Relaxed structures: Ge5SSe2Te2

Films of Ge5SSe2Te2 with (010) faces were cut to different thicknesses. Each has the bulk's composition, and bare surfaces. Indices refer to the conventional cell of the ordered crystal (Cm). The in-plane lattice was held at the bulk's, and all atoms relaxed.

Ge5SSe2Te2 (Cm), relaxed in PBEsol (GPAW):
{"group": "Cm", "cell": {"a": 28.541, "b": 3.991, "c": 4.127, "beta": 96.11}, "sites": [["Ge", "2a", 0.095, 0.5, 0.6199], ["Ge", "2a", 0.2027, 0, 0.2043], ["Ge", "2a", 0.3057, 0.5, 0.7723], ["Ge", "2a", 0.4004, 0, 0.3571], ["Ge", "2a", 0.4943, 0.5, 0.9948], ["S", "2a", 0.4052, 0.5, 0.9709], ["Se", "2a", 0.0015, 0.5, 0.574], ["Se", "2a", 0.3071, 0, 0.3417], ["Te", "2a", 0.103, 0, 0.1576], ["Te", "2a", 0.2061, 0.5, 0.7384]]}

The (010) surface of Ge5SSe2Te2 (Cm), 4.0 Å film, relaxed in PBEsol (GPAW):
20
Lattice="28.3995 -0.0009 0 -0.1591 4.1244 0 0 0 14.9955" pbc="T T F"
Ge 2.825 2.151 5.982
Se 28.151 2.107 6.324
Te 11.284 2.112 6.396
Se 5.351 2.215 6.453
Ge 8.467 2.164 6.542
Te 22.372 2.169 6.66
Ge 25.588 2.099 6.779
Ge 19.564 2.192 6.963
Ge 14.401 2.114 7.168
S 2.648 0.098 7.332
S 16.768 2.16 7.664
Ge 0.281 0.052 7.827
Ge 5.444 0.131 8.032
Ge 11.468 0.038 8.216
Te 8.252 0.107 8.335
Ge 22.746 0.101 8.454
Se 19.631 0.152 8.542
Te 25.563 0.049 8.6
Se 14.03 0.046 8.672
Ge 17.104 0.089 9.014

The (010) surface of Ge5SSe2Te2 (Cm), 6.0 Å film, relaxed in PBEsol (GPAW) (doubtful: the cell's symmetry or starting geometry may have kept it from a lower structure):
30
Lattice="28.3995 -0.0009 0 -0.1591 4.1244 0 0 0 16.9911" pbc="T T F"
Te 11.115 2.333 6.445
Te 22.346 1.909 6.458
Ge 8.564 2.243 6.547
Ge 25.822 2.008 6.57
Se 28.172 2.101 6.636
Ge 19.804 1.799 6.739
Se 5.242 2.087 6.661
Ge 14.438 2.56 6.72
S 16.651 2.669 6.717
Ge 2.893 1.991 6.853
Ge 5.434 0.054 8.496
Te 8.359 0.174 8.496
Ge 16.984 0.171 8.496
Ge 11.291 0.268 8.496
Se 14.129 0.391 8.496
Se 19.574 3.862 8.496
Ge 22.351 3.963 8.496
Te 25.285 4.042 8.496
Ge -0.159 4.05 8.496
S 2.574 4.077 8.496
Ge 2.893 1.991 10.138
Ge 19.804 1.799 10.252
Se 5.242 2.087 10.33
Ge 14.438 2.56 10.271
S 16.651 2.669 10.274
Ge 25.822 2.008 10.421
Se 28.172 2.101 10.355
Ge 8.564 2.243 10.444
Te 22.346 1.909 10.533
Te 11.115 2.333 10.546

The (010) surface of Ge5SSe2Te2 (Cm), 8.0 Å film, relaxed in PBEsol (GPAW):
40
Lattice="28.3995 -0.0009 0 -0.1591 4.1244 0 0 0 18.9866" pbc="T T F"
Te 22.378 2.151 6.21
Te 11.216 2.146 6.349
Se 28.182 2.16 6.358
Ge 25.663 2.131 6.583
Ge 2.85 2.158 6.578
Ge 8.493 2.142 6.718
Ge 19.665 2.13 6.714
Se 5.369 2.18 6.704
Ge 14.379 2.146 7.094
S 16.74 2.182 7.228
Ge 0.114 0.077 7.971
S 2.628 0.128 7.999
Ge 22.653 0.081 8.047
Ge 11.458 0.067 8.2
Ge 5.53 0.096 8.324
Se 19.685 0.083 8.34
Te 25.45 0.074 8.416
Te 8.359 0.086 8.557
Ge 17.046 0.04 8.668
Se 14.082 0.087 8.675
Ge 2.766 2.102 10.319
Se 28.203 2.149 10.312
Te 22.479 2.148 10.429
Se 5.405 2.146 10.647
Te 11.17 2.137 10.57
Ge 19.65 2.158 10.662
Ge 25.578 2.129 10.786
Ge 8.374 2.143 10.94
Ge 14.234 2.139 11.016
S 16.748 2.19 10.987
S 2.62 0.12 11.758
Ge 0.259 0.084 11.893
Ge 5.545 0.068 12.272
Se 19.649 0.118 12.283
Ge 22.773 0.079 12.269
Ge 11.543 0.069 12.403
Ge 17.129 0.095 12.409
Se 14.062 0.098 12.628
Te 25.495 0.084 12.638
Te 8.258 0.09 12.776
